Relaxed structures: La2FeAlO6

Hydrostatic pressure was applied to La2FeAlO6. The atoms and the lattice relaxed at each pressure.

La2FeAlO6 (P4/mmm), at 5 GPa, spin-polarized, relaxed in PBE (VASP):
{"group": "P4/mmm", "cell": {"a": 3.787, "c": 7.645}, "sites": [["Al", "1b", 0, 0, 0.5], ["Fe", "1a", 0, 0, 0], ["La", "2h", 0.5, 0.5, 0.2496], ["O", "2e", 0, 0.5, 0.5], ["O", "2f", 0, 0.5, 0], ["O", "2g", 0, 0, 0.2543]]}

La2FeAlO6 (P4/mmm), at 10 GPa, spin-polarized, relaxed in PBE (VASP):
{"group": "P4/mmm", "cell": {"a": 3.76, "c": 7.582}, "sites": [["Al", "1b", 0, 0, 0.5], ["Fe", "1a", 0, 0, 0], ["La", "2h", 0.5, 0.5, 0.2495], ["O", "2e", 0, 0.5, 0.5], ["O", "2f", 0, 0.5, 0], ["O", "2g", 0, 0, 0.2541]]}

La2FeAlO6 (P4/mmm), at 20 GPa, spin-polarized, relaxed in PBE (VASP):
{"group": "P4/mmm", "cell": {"a": 3.712, "c": 7.472}, "sites": [["Al", "1b", 0, 0, 0.5], ["Fe", "1a", 0, 0, 0], ["La", "2h", 0.5, 0.5, 0.2493], ["O", "2e", 0, 0.5, 0.5], ["O", "2f", 0, 0.5, 0], ["O", "2g", 0, 0, 0.2538]]}
